Relaxed structures: LiO

In LiO, every O atom was replaced by S or Se. Each began in the structure of LiO, and the atoms and the lattice relaxed within its symmetry.

LiO (P63/mmc), relaxed in PBEsol+D3(BJ) (GPAW):
{"group": "P6_3/mmc", "cell": {"a": 3.13, "c": 7.495}, "sites": [["Li", "2a", 0, 0, 0], ["Li", "2c", "1/3", "2/3", 0.25], ["O", "4f", "1/3", "2/3", 0.6483]]}

LiO (P63/mmc), relaxed in MS1 (VASP):
{"group": "P6_3/mmc", "cell": {"a": 3.099, "c": 7.634}, "sites": [["Li", "2a", 0, 0, 0], ["Li", "2c", "1/3", "2/3", 0.25], ["O", "4f", "1/3", "2/3", 0.6475]]}

LiO (P63/mmc), relaxed in CAM-B3LYP (VASP):
{"group": "P6_3/mmc", "cell": {"a": 3.099, "c": 7.59}, "sites": [["Li", "2a", 0, 0, 0], ["Li", "2c", "1/3", "2/3", 0.25], ["O", "4f", "1/3", "2/3", 0.6507]]}

LiS (P63/mmc), relaxed in PBEsol (Quantum ESPRESSO):
{"group": "P6_3/mmc", "cell": {"a": 3.939, "c": 9.423}, "sites": [["Li", "2a", 0, 0, 0], ["Li", "2c", "1/3", "2/3", 0.25], ["S", "4f", "1/3", "2/3", 0.6357]]}

LiS (P63/mmc), relaxed in PBEsol+D3(BJ) (GPAW):
{"group": "P6_3/mmc", "cell": {"a": 3.884, "c": 9.274}, "sites": [["Li", "2a", 0, 0, 0], ["Li", "2c", "1/3", "2/3", 0.25], ["S", "4f", "1/3", "2/3", 0.634]]}

LiS (P63/mmc), relaxed in MS1 (VASP):
{"group": "P6_3/mmc", "cell": {"a": 3.96, "c": 9.633}, "sites": [["Li", "2a", 0, 0, 0], ["Li", "2c", "1/3", "2/3", 0.25], ["S", "4f", "1/3", "2/3", 0.6388]]}

LiS (P63/mmc), relaxed in CAM-B3LYP (VASP):
{"group": "P6_3/mmc", "cell": {"a": 3.961, "c": 9.68}, "sites": [["Li", "2a", 0, 0, 0], ["Li", "2c", "1/3", "2/3", 0.25], ["S", "4f", "1/3", "2/3", 0.6403]]}

LiSe (P63/mmc), relaxed in PBEsol (Quantum ESPRESSO):
{"group": "P6_3/mmc", "cell": {"a": 4.155, "c": 10.022}, "sites": [["Li", "2a", 0, 0, 0], ["Li", "2c", "1/3", "2/3", 0.25], ["Se", "4f", "1/3", "2/3", 0.6278]]}

LiSe (P63/mmc), relaxed in PBEsol+D3(BJ) (GPAW):
{"group": "P6_3/mmc", "cell": {"a": 4.08, "c": 9.874}, "sites": [["Li", "2a", 0, 0, 0], ["Li", "2c", "1/3", "2/3", 0.25], ["Se", "4f", "1/3", "2/3", 0.6264]]}

LiSe (P63/mmc), relaxed in MS1 (VASP):
{"group": "P6_3/mmc", "cell": {"a": 4.204, "c": 10.228}, "sites": [["Li", "2a", 0, 0, 0], ["Li", "2c", "1/3", "2/3", 0.25], ["Se", "4f", "1/3", "2/3", 0.6309]]}

LiSe (P63/mmc), relaxed in HSE06 (VASP):
{"group": "P6_3/mmc", "cell": {"a": 4.182, "c": 10.18}, "sites": [["Li", "2a", 0, 0, 0], ["Li", "2c", "1/3", "2/3", 0.25], ["Se", "4f", "1/3", "2/3", 0.6314]]}

LiSe (P63/mmc), relaxed in CAM-B3LYP (VASP):
{"group": "P6_3/mmc", "cell": {"a": 4.192, "c": 10.344}, "sites": [["Li", "2a", 0, 0, 0], ["Li", "2c", "1/3", "2/3", 0.25], ["Se", "4f", "1/3", "2/3", 0.6336]]}
